Relaxed structures: In5N2As2Sb

In In5N2As2Sb, every In atom was replaced by Al or Ga. Each began in the structure of In5N2As2Sb, and the atoms and the lattice relaxed within its symmetry.

Al5N2As2Sb (R3m), relaxed in r2SCAN (VASP):
{"group": "R3m", "cell": {"a": 3.691, "c": 46.801}, "sites": [["Al", "3a", 0, 0, 0.0544], ["Al", "3a", 0, 0, 0.2511], ["Al", "3a", 0, 0, 0.4608], ["Al", "3a", 0, 0, 0.6346], ["Al", "3a", 0, 0, 0.8444], ["As", "3a", 0, 0, 0.1994], ["As", "3a", 0, 0, 0.4086], ["N", "3a", 0, 0, 0.5948], ["N", "3a", 0, 0, 0.8041], ["Sb", "3a", 0, 0, 0.9978]]}

Al5N2As2Sb (R3m), relaxed in PBEsol (VASP):
{"group": "R3m", "cell": {"a": 3.637, "c": 47.489}, "sites": [["Al", "3a", 0, 0, 0.0547], ["Al", "3a", 0, 0, 0.2511], ["Al", "3a", 0, 0, 0.4615], ["Al", "3a", 0, 0, 0.6329], ["Al", "3a", 0, 0, 0.844], ["As", "3a", 0, 0, 0.1998], ["As", "3a", 0, 0, 0.4097], ["N", "3a", 0, 0, 0.5937], ["N", "3a", 0, 0, 0.8041], ["Sb", "3a", 0, 0, 0.9985]]}

Ga5N2As2Sb (R3m), relaxed in r2SCAN (VASP):
{"group": "R3m", "cell": {"a": 3.756, "c": 46.876}, "sites": [["As", "3a", 0, 0, 0.1991], ["As", "3a", 0, 0, 0.4072], ["Ga", "3a", 0, 0, 0.0542], ["Ga", "3a", 0, 0, 0.2509], ["Ga", "3a", 0, 0, 0.46], ["Ga", "3a", 0, 0, 0.6363], ["Ga", "3a", 0, 0, 0.8454], ["N", "3a", 0, 0, 0.5954], ["N", "3a", 0, 0, 0.8036], ["Sb", "3a", 0, 0, 0.9979]]}

Ga5N2As2Sb (R3m), relaxed in PBEsol (VASP):
{"group": "R3m", "cell": {"a": 3.735, "c": 47.067}, "sites": [["As", "3a", 0, 0, 0.1992], ["As", "3a", 0, 0, 0.4076], ["Ga", "3a", 0, 0, 0.0543], ["Ga", "3a", 0, 0, 0.2509], ["Ga", "3a", 0, 0, 0.4604], ["Ga", "3a", 0, 0, 0.6357], ["Ga", "3a", 0, 0, 0.845], ["N", "3a", 0, 0, 0.5952], ["N", "3a", 0, 0, 0.8035], ["Sb", "3a", 0, 0, 0.9982]]}
